Tetragonal CaRhBi2 from first principles

The starting structure is a calculated one from the Alexandria database (agm002331681).

Structure relaxed by r2SCAN in our DFT code. Also run on that structure: the hybrid HSE06 (our DFT code). Relaxed separately: PBEsol (our DFT code) and the machine-learned potential MACE-MPA-0.

Computing times, on virtual CPUs of a shared AMD EPYC server
Method | k-points | One run
r2SCAN (our DFT code) | 9×9×4 | 74 s on 1 CPU
r2SCAN (VASP) | 9×9×4 | not given
PBEsol (our DFT code) | 9×9×4 | 45 s on 1 CPU
OFR2 (VASP) | 9×9×4 | not given
r2SCAN+SOC (our DFT code) | 9×9×4 | 1.7 min on 2 CPUs
HSE06 (our DFT code) | 9×9×4 | 71 s on 12 CPUs
MACE-MPA-0 | n/a | under 1 s on 1 CPU
One run is the wall time to compute the 8-atom cell from scratch, at fixed geometry with those k-points, plus any analysis of its bands, orbitals and charges, which differs between methods.

HSE06 tends to make a metal's bands too wide and its moments too large, so a GGA is often nearer to measurement. The density of states is a broadened average over interpolated bands, and can be 20% or more from the value at the Fermi level itself.

The crystal is tetragonal (P4/nmm). Its primitive cell in extended XYZ format, in Å:
8
Lattice="4.5562 0 0 0 4.5562 0 0 0 9.8969" pbc="T T T"
Ca 2.278 0 2.373
Ca 0 2.278 7.524
Rh 0 0 0
Rh 2.278 2.278 0
Bi 0 0 4.948
Bi 2.278 2.278 4.948
Bi 2.278 0 8.402
Bi 0 2.278 1.495

Property | r2SCAN | HSE06 | PBEsol | MACE-MPA-0
Formation energy (eV/atom) | −0.542 | n/a | −0.507 | −0.485
Volume per atom (Å³) | 25.68 | n/a | 24.62 | 26.64
Bulk modulus (GPa) | n/a | n/a | 54 | 40
Density of states at E_F (states/eV per atom) | 0.67 | 0.58 | 0.68 | n/a
Shear modulus (GPa) | n/a | n/a | 24 | 19
Debye temperature from elasticity (K) | n/a | n/a | 184 | 164
Highest phonon at Γ (cm⁻¹) | n/a | n/a | 177 | 142

It has no band gap in r2SCAN, and the states at the Fermi level are mainly Bi p and Rh d. It has none in HSE06 either.

At 0 K, PBEsol finds no imaginary vibration at the zone centre.